Relaxed structures: YNi

In YNi, every Ni atom was replaced by Cu or Pt. Each began in the structure of YNi, and the atoms and the lattice relaxed within its symmetry.

YCu (Pnma), held on the lattice of YNi, relaxed in PBEsol (VASP):
{"group": "Pnma", "cell": {"a": 7.042, "b": 4.067, "c": 5.4}, "sites": [["Cu", "4c", 0.0349, 0.75, 0.3753], ["Y", "4c", 0.1799, 0.75, 0.8708]]}
